Computed properties of CaAg2TiS4 (I-4)

CaAg2TiS4 was built from MgAg2TiS4 (I-4) by replacing Mg by Ca.

We optimised the atoms and lattice with plane-wave r2SCAN in our DFT code, keeping the symmetry. We then ran the hybrid HSE06 (our DFT code) and the hybrid RS-DDH+SOC (our DFT code) on the result. For comparison we relaxed it with PBEsol (our DFT code).

Computing times, on virtual CPUs of a shared AMD EPYC server
Method | k-points | One run
r2SCAN (our DFT code) | 6×6×6 | 78 s on 1 CPU
PBEsol (our DFT code) | 6×6×6 | 45 s on 1 CPU
OFR2 (VASP) | 6×6×6 | not given
HSE06 (our DFT code) | 4×4×4 | 47 s on 2 CPUs
RS-DDH+SOC (our DFT code) | 4×4×4 | 3.4 min on 6 CPUs
One run is the wall time to compute the 8-atom cell from scratch, at fixed geometry with those k-points, plus any analysis of its bands, orbitals and charges, which differs between methods. One run of RS-DDH+SOC (our DFT code) leaves out the run for its permittivity.

The formation energy's elemental references include the S8 molecule. RS-DDH is a range-separated dielectric-dependent hybrid on PBE, with a quarter of exact exchange within the Thomas-Fermi range and a share 1/ε∞ beyond it. By the cell's electronic permittivity in r2SCAN, 1/ε∞ is 16.2%.

The crystal is tetragonal, I-4 (No. 82), with a = 5.792 Å, c = 11.722 Å. Its sites are Ca 2b (0, 0, 1/2); S 8g (0.241, 0.285, 0.3605); Ti 2c (0, 1/2, 1/4); Ag 2a (0, 0, 0), 2d (1/2, 0, 1/4). Ca has 4 S at 2.71 Å; Ti has 4 S at 2.28 Å; Ag has 4 S at 2.55 to 2.58 Å.

At 0 K, r2SCAN finds no imaginary vibration at the zone centre.

Property | Method and value
Band gap (eV) | r2SCAN gives 1.58, HSE06 gives 2.33, PBEsol gives 1.24, RS-DDH+SOC gives 2.48
Formation energy (eV/atom) | r2SCAN gives −1.161, PBEsol gives −0.979
Volume per atom (Å³) | r2SCAN gives 24.58, PBEsol gives 23.58
Mean static permittivity | r2SCAN gives 9.5, PBEsol gives 10.9
Bulk modulus (GPa) | PBEsol gives 59
Harmonic-mean electron mass (m_e) | r2SCAN gives 1.059, PBEsol gives 0.994
Harmonic-mean hole mass (m_e) | r2SCAN gives 1.22, PBEsol gives 1.18
Mean electronic permittivity | r2SCAN gives 6.19, PBEsol gives 7.38

In r2SCAN the gap is indirect; the valence edge is mainly S p and Ag d; the conduction edge is mainly Ti d.